Relaxed structures: TiNi2Ga

Films of TiNi2Ga with (110) faces were cut to different thicknesses. Each has the bulk's composition, and bare surfaces. The in-plane lattice was held at the bulk's, and all atoms relaxed.

The (110) surface of TiNi2Ga (Fm-3m), 4.1 Å film, relaxed in r2SCAN (VASP):
8
Lattice="4.1254 0 0 0 5.8342 0 0 0 15.0538" pbc="T T F"
Ga 2.063 0 6.469
Ti 2.063 2.917 6.491
Ni 0 1.372 6.634
Ni 0 4.462 6.634
Ni 2.063 1.545 8.42
Ni 2.063 4.289 8.42
Ti 0 0 8.563
Ga 0 2.917 8.585

The (110) surface of TiNi2Ga (Fm-3m), 4.1 Å film, relaxed in PBEsol (Quantum ESPRESSO):
8
Lattice="4.1085 0 0 0 5.8103 0 0 0 15.0538" pbc="T T F"
Ga 2.054 0 6.461
Ti 2.054 2.905 6.504
Ni 0 1.371 6.639
Ni 0 4.439 6.639
Ni 2.054 1.534 8.414
Ni 2.054 4.276 8.414
Ti 0 0 8.55
Ga 0 2.905 8.593

The (110) surface of TiNi2Ga (Fm-3m), 6.2 Å film, relaxed in r2SCAN (VASP):
12
Lattice="4.1254 0 0 0 5.8342 0 0 0 17.1075" pbc="T T F"
Ga 2.063 0 6.5
Ti 2.063 2.917 6.459
Ni 0 1.425 6.614
Ni 0 4.41 6.614
Ti 0 0 8.554
Ni 2.063 1.569 8.554
Ga 0 2.917 8.554
Ni 2.063 4.265 8.554
Ni 0 1.425 10.494
Ni 0 4.41 10.494
Ga 2.063 0 10.607
Ti 2.063 2.917 10.649

The (110) surface of TiNi2Ga (Fm-3m), 6.2 Å film, relaxed in PBEsol (Quantum ESPRESSO):
12
Lattice="4.1085 0 0 0 5.8103 0 0 0 17.1075" pbc="T T F"
Ga 2.054 0 6.503
Ti 2.054 2.905 6.473
Ni 0 1.417 6.621
Ni 0 4.393 6.621
Ti 0 0 8.554
Ni 2.054 1.562 8.554
Ga 0 2.905 8.554
Ni 2.054 4.248 8.554
Ni 0 1.417 10.487
Ni 0 4.393 10.487
Ga 2.054 0 10.604
Ti 2.054 2.905 10.634

The (110) surface of TiNi2Ga (Fm-3m), 8.2 Å film, relaxed in r2SCAN (VASP):
16
Lattice="4.1254 0 0 0 5.8342 0 0 0 19.1613" pbc="T T F"
Ti 2.063 2.917 6.432
Ga 2.063 0 6.451
Ni 0 1.429 6.621
Ni 0 4.405 6.621
Ni 2.063 1.534 8.49
Ni 2.063 4.3 8.49
Ti 0 0 8.554
Ga 0 2.917 8.589
Ga 2.063 0 10.573
Ti 2.063 2.917 10.608
Ni 0 1.383 10.671
Ni 0 4.452 10.671
Ni 2.063 1.488 12.541
Ni 2.063 4.346 12.541
Ti 0 0 12.729
Ga 0 2.917 12.71

The (110) surface of TiNi2Ga (Fm-3m), 8.2 Å film, relaxed in PBEsol (Quantum ESPRESSO):
16
Lattice="4.1085 0 0 0 5.8103 0 0 0 19.1613" pbc="T T F"
Ti 2.054 2.905 6.445
Ga 2.054 0 6.46
Ni 0 1.428 6.638
Ni 0 4.382 6.638
Ni 2.054 1.529 8.488
Ni 2.054 4.281 8.488
Ti 0 0 8.556
Ga 0 2.905 8.608
Ga 2.054 0 10.553
Ti 2.054 2.905 10.605
Ni 0 1.376 10.673
Ni 0 4.434 10.673
Ni 2.054 1.477 12.523
Ni 2.054 4.333 12.523
Ti 0 0 12.716
Ga 0 2.905 12.701
